Relaxed structures: In6AlN7

The amount of Ge in In6AlN7 was varied, by putting it in place of one N atom (site 5 of 7) in cells of 56 and 14 atoms. In each cell the atoms and the lattice relaxed.

In6AlN7 (R3m), relaxed in HISS:
{"group": "R3m", "cell": {"a": 3.437, "c": 59.22}, "sites": [["Al", "3a", 0, 0, 0.5706], ["In", "3a", 0, 0, 0.1446], ["In", "3a", 0, 0, 0.2827], ["In", "3a", 0, 0, 0.4291], ["In", "3a", 0, 0, 0.7137], ["In", "3a", 0, 0, 0.86], ["In", "3a", 0, 0, 0.9983], ["N", "3a", 0, 0, 0.1085], ["N", "3a", 0, 0, 0.2462], ["N", "3a", 0, 0, 0.3931], ["N", "3a", 0, 0, 0.5393], ["N", "3a", 0, 0, 0.6777], ["N", "3a", 0, 0, 0.824], ["N", "3a", 0, 0, 0.9622]]}

Ge substituting for N (site 5 of 7) in In6AlN7 (R3m), 3.57% Ge, spin-polarized, relaxed in r2SCAN:
{"group": "R3m", "cell": {"a": 6.968, "c": 60.712}, "sites": [["Al", "3a", 0, 0, 0.928], ["Al", "9b", 0.1677, 0.3353, 0.2623], ["Ge", "3a", 0, 0, 0.3878], ["In", "3a", 0, 0, 0.0712], ["In", "3a", 0, 0, 0.218], ["In", "3a", 0, 0, 0.3474], ["In", "3a", 0, 0, 0.502], ["In", "3a", 0, 0, 0.64], ["In", "3a", 0, 0, 0.79], ["In", "9b", 0.0014, 0.5007, 0.2173], ["In", "9b", 0.0029, 0.5014, 0.7874], ["In", "9b", 0.0061, 0.5031, 0.638], ["In", "9b", 0.1669, 0.3337, 0.6885], ["In", "9b", 0.1683, 0.3365, 0.8363], ["In", "9b", 0.1796, 0.3593, 0.4074], ["N", "3a", 0, 0, 0.107], ["N", "3a", 0, 0, 0.2541], ["N", "3a", 0, 0, 0.5375], ["N", "3a", 0, 0, 0.6759], ["N", "3a", 0, 0, 0.825], ["N", "3a", 0, 0, 0.9583], ["N", "9b", 0.0013, 0.5006, 0.2534], ["N", "9b", 0.0015, 0.5007, 0.823], ["N", "9b", 0.014, 0.507, 0.6735], ["N", "9b", 0.1667, 0.3334, 0.7249], ["N", "9b", 0.1675, 0.335, 0.8717], ["N", "9b", 0.1679, 0.3359, 0.2931], ["N", "9b", 0.1704, 0.3408, 0.4426]]}

Ge substituting for N (site 5 of 7) in In6AlN7 (R3m), 3.57% Ge, spin-polarized, relaxed in PBEsol:
{"group": "R3m", "cell": {"a": 6.952, "c": 60.565}, "sites": [["Al", "3a", 0, 0, 0.5722], ["Al", "9b", 0.0019, 0.501, 0.5711], ["Ge", "3a", 0, 0, 0.1123], ["In", "3a", 0, 0, 0.1528], ["In", "3a", 0, 0, 0.282], ["In", "3a", 0, 0, 0.4288], ["In", "3a", 0, 0, 0.71], ["In", "3a", 0, 0, 0.86], ["In", "3a", 0, 0, 0.998], ["In", "9b", 0.0002, 0.5001, 0.1448], ["In", "9b", 0.0033, 0.5017, 0.9971], ["In", "9b", 0.0259, 0.513, 0.4259], ["In", "9b", 0.1674, 0.3349, 0.6161], ["In", "9b", 0.1681, 0.3363, 0.046], ["In", "9b", 0.1698, 0.3396, 0.1953], ["N", "3a", 0, 0, 0.2459], ["N", "3a", 0, 0, 0.393], ["N", "3a", 0, 0, 0.5417], ["N", "3a", 0, 0, 0.675], ["N", "3a", 0, 0, 0.8241], ["N", "3a", 0, 0, 0.9625], ["N", "9b", 0.0002, 0.5001, 0.1084], ["N", "9b", 0.0017, 0.5009, 0.9616], ["N", "9b", 0.0026, 0.5013, 0.5402], ["N", "9b", 0.0075, 0.5038, 0.3906], ["N", "9b", 0.1673, 0.3347, 0.58], ["N", "9b", 0.1674, 0.3348, 0.0104], ["N", "9b", 0.1739, 0.3477, 0.1598]]}

Ge substituting for N (site 5 of 7) in In6AlN7 (R3m), 14.3% Ge, spin-polarized, relaxed in r2SCAN:
14
Lattice="3.4991 0 0 1.7495 -3.0303 0 0 2.0202 -21.3352" pbc="T T T"
N 3.499 0 -20.93
In 3.499 0 -18.784
N 1.75 1.01 -18.005
In 1.75 1.01 -15.882
Ge 1.75 -1.01 -14.195
In 1.75 -1.01 -11.498
N 3.499 0 -10.748
In 3.499 0 -8.576
N 3.499 -2.02 -7.835
Al 3.499 -2.02 -5.968
N 1.75 -1.01 -5.461
In 1.75 -1.01 -3.266
N 3.499 0 -2.509
In 3.499 0 -0.356

Ge substituting for N (site 5 of 7) in In6AlN7 (R3m), 14.3% Ge, spin-polarized, relaxed in PBEsol:
14
Lattice="3.4857 0 0 1.7428 -3.0187 0 0 2.0125 -21.3353" pbc="T T T"
N 3.486 0 -20.936
In 3.486 0 -18.795
N 1.743 1.006 -18.017
In 1.743 1.006 -15.899
Ge 1.743 -1.006 -14.185
In 1.743 -1.006 -11.488
N 3.486 0 -10.739
In 3.486 0 -8.57
N 3.486 -2.012 -7.831
Al 3.486 -2.012 -5.958
N 1.743 -1.006 -5.458
In 1.743 -1.006 -3.268
N 3.486 0 -2.509
In 3.486 0 -0.362
